Relaxed structures: Pt4S4Se3Te

One point defect at a time was put into Pt4S4Se3Te: S vacancy (site 3 of 4); S-on-Pt antisite (site 2 of 4); Pt vacancy (site 3 of 4). The perfect cell has 24 atoms. Its lattice was held, and the atoms relaxed.

A neutral S vacancy (site 3 of 4) in Pt4S4Se3Te (Pm), 24-atom cell, relaxed in r2SCAN+D3(BJ):
23
Lattice="6.3767 -3.6845 0.0014 -6.3767 -3.6845 -0.0014 -0.002 3.6845 -10.2191" pbc="T T T"
Pt -1.003 -1.793 -10.154
Pt 1.994 0 -10.158
Pt -1.003 1.793 -10.154
Pt -4.272 0 -10.087
S -2.103 0 -8.964
S 1.05 -1.821 -8.863
S 1.05 1.821 -8.863
Se -0.013 -3.685 -6.425
Se -3.182 -1.864 -6.412
Se 3.195 -1.821 -6.41
Se 0.013 0 -6.394
Pt 2.127 -3.685 -5.122
Pt -1.059 -1.842 -5.103
Pt 5.318 -1.842 -5.101
Pt 2.128 0 -5.073
S -2.099 -3.685 -3.909
S 1.057 -1.866 -3.918
S -5.32 -1.818 -3.92
S -2.127 0 -3.938
Se -0.017 -3.685 -1.372
Te 3.193 -1.867 -1.329
Te -3.184 -1.818 -1.331
Se -0.016 0 -1.137

A neutral S vacancy (site 3 of 4) in Pt4S4Se3Te (Pm), 24-atom cell, relaxed in rVV10:
23
Lattice="6.5244 -3.7683 0.0037 -6.5244 -3.7683 -0.0037 -0.0058 3.7683 -10.1664" pbc="T T T"
Pt -1.03 -1.838 -10.095
Pt 2.041 0 -10.096
Pt -1.03 1.838 -10.095
Pt -4.374 0 -10.027
S -2.15 0 -8.889
S 1.068 -1.859 -8.789
S 1.068 1.859 -8.789
Se -0.013 -3.768 -6.424
Se -3.258 -1.903 -6.412
Se 3.267 -1.865 -6.408
Se 0.011 0 -6.391
Pt 2.173 -3.768 -5.093
Pt -1.086 -1.884 -5.078
Pt 5.438 -1.884 -5.074
Pt 2.175 0 -5.047
S -2.148 -3.768 -3.864
S -5.449 -1.858 -3.875
S 1.076 -1.91 -3.871
S -2.179 0 -3.893
Se -0.014 -3.768 -1.412
Te -3.255 -1.857 -1.341
Te 3.269 -1.911 -1.337
Se -0.018 0 -1.15

A neutral S-on-Pt antisite (site 2 of 4) in Pt4S4Se3Te (Pm), 24-atom cell, relaxed in r2SCAN+D3(BJ):
24
Lattice="6.3767 -3.6845 0.0014 -6.3767 -3.6845 -0.0014 -0.002 3.6845 -10.2191" pbc="T T T"
Pt -1.043 -1.848 -10.121
Pt -4.281 0 -10.119
Pt 2.106 0 -10.107
Pt -1.043 1.848 -10.121
S -2.132 0 -8.952
S 4.248 0 -8.961
S 1.062 -1.848 -8.867
S 1.062 1.848 -8.867
Se -3.189 -1.837 -6.456
Se 3.188 -1.848 -6.455
Se -0.003 0 -6.457
Se 0.003 -3.685 -6.428
Pt 2.112 -3.685 -5.106
Pt -1.057 -1.853 -5.113
Pt 5.32 -1.831 -5.112
S 2.117 0 -5.131
S -1.988 -3.685 -3.864
S 0.992 -1.954 -3.861
S -5.385 -1.73 -3.862
S -2.117 0 -3.934
Te -3.195 -1.843 -1.396
Te 3.182 -1.842 -1.394
Se 0.008 -3.685 -1.188
Se 0.005 0 -1.197

A neutral S-on-Pt antisite (site 2 of 4) in Pt4S4Se3Te (Pm), 24-atom cell, relaxed in rVV10:
24
Lattice="6.5244 -3.7683 0.0037 -6.5244 -3.7683 -0.0037 -0.0058 3.7683 -10.1664" pbc="T T T"
Pt -1.071 -1.892 -10.074
Pt -4.386 0 -10.071
Pt 2.152 0 -10.057
Pt -1.071 1.892 -10.074
S -2.183 0 -8.881
S 4.342 0 -8.887
S 1.08 -1.889 -8.799
S 1.08 1.889 -8.799
Se -3.253 -1.861 -6.45
Se -0.025 0 -6.45
Se 0.002 -3.768 -6.421
Se 3.272 -1.908 -6.447
Pt 2.159 -3.768 -5.069
Pt -1.082 -1.895 -5.075
Pt 5.442 -1.873 -5.072
S 2.164 0 -5.118
S -2.168 0 -3.874
S 1.011 -5.537 -3.803
S -2.033 -3.768 -3.808
S 1.011 -1.999 -3.803
Te -3.269 -1.886 -1.423
Te 3.256 -1.882 -1.419
Se 0.009 -3.768 -1.224
Se 0.006 0 -1.228

A neutral Pt vacancy (site 3 of 4) in Pt4S4Se3Te (Pm), 24-atom cell, relaxed in r2SCAN+D3(BJ):
23
Lattice="6.3767 -3.6845 0.0014 -6.3767 -3.6845 -0.0014 -0.002 3.6845 -10.2191" pbc="T T T"
Pt -1.166 -1.842 -10.17
Pt -4.439 -0.015 -10.07
Pt 1.938 0.015 -10.068
S -2.334 -0.077 -8.959
S 4.043 0.077 -8.957
S 0.893 1.842 -8.964
S 0.974 -1.842 -8.893
Se -0.032 -3.709 -6.465
Se -3.24 -1.842 -6.468
Se 3.166 -1.842 -6.452
Se -0.032 0.025 -6.465
Pt 2.089 -3.683 -5.166
Pt -1.101 -1.842 -5.184
Pt 2.089 -0.002 -5.166
Pt 5.285 -1.842 -5.138
S -2.164 -3.665 -3.975
S -5.317 -1.842 -3.978
S 1.005 -1.842 -3.997
S -2.164 -0.019 -3.975
Te 3.037 -1.842 -1.432
Se 0.03 -3.852 -1.339
Se 0.03 0.167 -1.339
Te -1.573 -1.842 -0.335

A neutral Pt vacancy (site 3 of 4) in Pt4S4Se3Te (Pm), 24-atom cell, relaxed in rVV10:
23
Lattice="6.5244 -3.7683 0.0037 -6.5244 -3.7683 -0.0037 -0.0058 3.7683 -10.1664" pbc="T T T"
Pt -1.194 -1.884 -10.127
Pt -4.535 -0.017 -10.027
Pt 1.99 0.017 -10.024
S -2.397 -0.093 -8.894
S 4.127 0.093 -8.89
S 0.953 1.884 -8.867
S 1 -1.884 -8.835
Se -0.035 -3.795 -6.456
Se -3.319 -1.884 -6.454
Se -0.035 0.027 -6.456
Se 3.23 -1.884 -6.443
Pt 2.13 -3.766 -5.128
Pt -1.133 -1.884 -5.144
Pt 5.401 -1.884 -5.107
Pt 2.13 -0.002 -5.128
S -2.221 -3.753 -3.924
S -5.451 -1.884 -3.924
S 1.024 -1.884 -3.939
S -2.221 -0.016 -3.924
Te 3.111 -1.884 -1.462
Se 0.032 -3.931 -1.371
Se 0.032 0.163 -1.371
Te -1.626 -1.884 -0.371
